Relaxed structures: TaPt2

In TaPt2, every Pt atom was replaced by Rh, Ag or Ir. Each began in the structure of TaPt2, and the atoms and the lattice relaxed within its symmetry.

TaPt2 (Cmcm), relaxed in optPBE-vdW (VASP):
{"group": "Cmcm", "cell": {"a": 8.525, "b": 4.853, "c": 4.82}, "sites": [["Pt", "8g", 0.1617, 0.2242, 0.25], ["Ta", "4c", 0, 0.2667, 0.75]]}

TaPt2 (Cmcm), relaxed in r2SCAN+SOC (our DFT code):
{"group": "Cmcm", "cell": {"a": 8.426, "b": 4.811, "c": 4.756}, "sites": [["Pt", "8g", 0.1624, 0.2166, 0.25], ["Ta", "4c", 0, 0.2708, 0.75]]}

TaRh2 (Cmcm), unstable to distortion according to a learned potential, relaxed in r2SCAN (our DFT code):
{"group": "Cmcm", "cell": {"a": 8.414, "b": 4.826, "c": 4.454}, "sites": [["Rh", "8g", 0.1671, 0.1753, 0.25], ["Ta", "4c", 0, 0.288, 0.75]]}

TaRh2 (Cmcm), unstable to distortion according to a learned potential, relaxed in PBEsol (our DFT code):
{"group": "Cmcm", "cell": {"a": 8.338, "b": 4.832, "c": 4.406}, "sites": [["Rh", "8g", 0.1688, 0.1691, 0.75], ["Ta", "4c", 0, 0.2989, 0.25]]}

TaRh2 (Cmcm), unstable to distortion according to a learned potential, relaxed in optPBE-vdW (VASP):
{"group": "Cmcm", "cell": {"a": 8.495, "b": 4.867, "c": 4.495}, "sites": [["Rh", "8g", 0.1666, 0.1762, 0.25], ["Ta", "4c", 0, 0.2908, 0.75]]}

TaRh2 (Cmcm), unstable to distortion according to a learned potential, relaxed in r2SCAN+SOC (our DFT code):
{"group": "Cmcm", "cell": {"a": 8.411, "b": 4.823, "c": 4.456}, "sites": [["Rh", "8g", 0.1669, 0.1756, 0.25], ["Ta", "4c", 0, 0.2881, 0.75]]}

TaAg2 (Cmcm), relaxed in r2SCAN (our DFT code):
{"group": "Cmcm", "cell": {"a": 8.551, "b": 5.112, "c": 4.731}, "sites": [["Ag", "8g", 0.1692, 0.1605, 0.75], ["Ta", "4c", 0, 0.3446, 0.25]]}

TaAg2 (Cmcm), relaxed in optPBE-vdW (VASP):
{"group": "Cmcm", "cell": {"a": 8.64, "b": 5.18, "c": 4.779}, "sites": [["Ag", "8g", 0.1686, 0.1602, 0.75], ["Ta", "4c", 0, 0.3474, 0.25]]}

TaAg2 (Cmcm), relaxed in r2SCAN+SOC (our DFT code):
{"group": "Cmcm", "cell": {"a": 8.552, "b": 5.104, "c": 4.731}, "sites": [["Ag", "8g", 0.1692, 0.1611, 0.75], ["Ta", "4c", 0, 0.3436, 0.25]]}

TaIr2 (Cmcm), relaxed in r2SCAN (our DFT code):
{"group": "Cmcm", "cell": {"a": 8.444, "b": 4.904, "c": 4.443}, "sites": [["Ir", "8g", 0.1706, 0.1647, 0.75], ["Ta", "4c", 0, 0.3051, 0.25]]}

TaIr2 (Cmcm), relaxed in PBEsol (our DFT code):
{"group": "Cmcm", "cell": {"a": 8.413, "b": 4.884, "c": 4.415}, "sites": [["Ir", "8g", 0.1704, 0.1641, 0.75], ["Ta", "4c", 0, 0.31, 0.25]]}

TaIr2 (Cmcm), relaxed in optPBE-vdW (VASP):
{"group": "Cmcm", "cell": {"a": 8.534, "b": 4.955, "c": 4.481}, "sites": [["Ir", "8g", 0.1698, 0.1653, 0.75], ["Ta", "4c", 0, 0.3085, 0.25]]}

TaIr2 (Cmcm), relaxed in r2SCAN+SOC (our DFT code):
{"group": "Cmcm", "cell": {"a": 8.447, "b": 4.895, "c": 4.449}, "sites": [["Ir", "8g", 0.1702, 0.1657, 0.75], ["Ta", "4c", 0, 0.3047, 0.25]]}

TaRh2 (Cmcm), held on the lattice of TaPt2, relaxed in r2SCAN (our DFT code):
{"group": "Cmcm", "cell": {"a": 8.44, "b": 4.808, "c": 4.765}, "sites": [["Rh", "8g", 0.166, 0.1807, 0.25], ["Ta", "4c", 0, 0.2824, 0.75]]}

TaRh2 (Cmcm), held on the lattice of TaPt2, relaxed in PBEsol (our DFT code):
{"group": "Cmcm", "cell": {"a": 8.394, "b": 4.799, "c": 4.721}, "sites": [["Rh", "8g", 0.1668, 0.1792, 0.25], ["Ta", "4c", 0, 0.2862, 0.75]]}

TaRh2 (Cmcm), held on the lattice of TaPt2, relaxed in optPBE-vdW (VASP):
{"group": "Cmcm", "cell": {"a": 8.525, "b": 4.852, "c": 4.82}, "sites": [["Rh", "8g", 0.1648, 0.1837, 0.25], ["Ta", "4c", 0, 0.2838, 0.75]]}

TaRh2 (Cmcm), held on the lattice of TaPt2, relaxed in r2SCAN+SOC (our DFT code):
{"group": "Cmcm", "cell": {"a": 8.426, "b": 4.811, "c": 4.755}, "sites": [["Rh", "8g", 0.1661, 0.1805, 0.25], ["Ta", "4c", 0, 0.2832, 0.75]]}
